Relaxed structures: Ti2ZnN

In Ti2ZnN, a fraction x of the Zn atoms was replaced by Co. Every composition used one cell of 8 atoms with 2 of these sites, and the atoms and the lattice relaxed.

Ti2ZnN (Cmcm), relaxed in HSE06 (our DFT code):
{"group": "Cmcm", "cell": {"a": 2.988, "b": 16.257, "c": 4.139}, "sites": [["N", "4c", 0, 0.3001, 0.25], ["Ti", "4c", 0, 0.1142, 0.75], ["Ti", "4c", 0, 0.2878, 0.75], ["Zn", "4c", 0, 0.4592, 0.75]]}

Ti2ZnN (Cmcm), relaxed in HISS (our DFT code):
{"group": "Cmcm", "cell": {"a": 2.977, "b": 16.185, "c": 4.122}, "sites": [["N", "4c", 0, 0.3, 0.25], ["Ti", "4c", 0, 0.114, 0.75], ["Ti", "4c", 0, 0.2879, 0.75], ["Zn", "4c", 0, 0.4595, 0.75]]}

Ti2ZnN (Cmcm), relaxed in WC (SIESTA):
{"group": "Cmcm", "cell": {"a": 2.972, "b": 16.116, "c": 4.138}, "sites": [["N", "4c", 0, 0.3008, 0.25], ["Ti", "4c", 0, 0.1112, 0.75], ["Ti", "4c", 0, 0.2887, 0.75], ["Zn", "4c", 0, 0.4592, 0.75]]}

Ti4ZnCoN2 (Amm2), relaxed in HSE06 (our DFT code):
{"group": "Amm2", "cell": {"a": 4.146, "b": 2.929, "c": 15.61}, "sites": [["Co", "2a", 0, 0, 0.5433], ["N", "2a", 0, 0, 0.3029], ["N", "2b", 0.5, 0, 0.699], ["Ti", "2a", 0, 0, 0.7067], ["Ti", "2a", 0, 0, 0.8952], ["Ti", "2b", 0.5, 0, 0.1056], ["Ti", "2b", 0.5, 0, 0.2876], ["Zn", "2b", 0.5, 0, 0.4596]]}

Ti4ZnCoN2 (Amm2), relaxed in HISS (our DFT code):
{"group": "Amm2", "cell": {"a": 4.132, "b": 2.919, "c": 15.549}, "sites": [["Co", "2a", 0, 0, 0.5446], ["N", "2a", 0, 0, 0.3027], ["N", "2b", 0.5, 0, 0.6996], ["Ti", "2a", 0, 0, 0.7054], ["Ti", "2a", 0, 0, 0.8946], ["Ti", "2b", 0.5, 0, 0.1051], ["Ti", "2b", 0.5, 0, 0.2881], ["Zn", "2b", 0.5, 0, 0.4599]]}

Ti4ZnCoN2 (Amm2), relaxed in WC (SIESTA):
{"group": "Amm2", "cell": {"a": 4.156, "b": 2.929, "c": 15.508}, "sites": [["Co", "2b", 0.5, 0, 0.4568], ["N", "2a", 0, 0, 0.302], ["N", "2b", 0.5, 0, 0.6967], ["Ti", "2a", 0, 0, 0.712], ["Ti", "2a", 0, 0, 0.8961], ["Ti", "2b", 0.5, 0, 0.1021], ["Ti", "2b", 0.5, 0, 0.293], ["Zn", "2a", 0, 0, 0.5412]]}

Ti2CoN (Cmcm), relaxed in PBEsol (our DFT code):
{"group": "Cmcm", "cell": {"a": 2.887, "b": 14.841, "c": 4.18}, "sites": [["Co", "4c", 0, 0.4565, 0.75], ["N", "4c", 0, 0.3028, 0.25], ["Ti", "4c", 0, 0.0949, 0.75], ["Ti", "4c", 0, 0.2945, 0.75]]}

Ti2CoN (Cmcm), relaxed in HSE06 (our DFT code):
{"group": "Cmcm", "cell": {"a": 2.884, "b": 14.702, "c": 4.225}, "sites": [["Co", "4c", 0, 0.4556, 0.75], ["N", "4c", 0, 0.3018, 0.25], ["Ti", "4c", 0, 0.0931, 0.75], ["Ti", "4c", 0, 0.2963, 0.75]]}

Ti2CoN (Cmcm), relaxed in HISS (our DFT code):
{"group": "Cmcm", "cell": {"a": 2.87, "b": 14.643, "c": 4.212}, "sites": [["Co", "4c", 0, 0.455, 0.75], ["N", "4c", 0, 0.3012, 0.25], ["Ti", "4c", 0, 0.0923, 0.75], ["Ti", "4c", 0, 0.2971, 0.75]]}
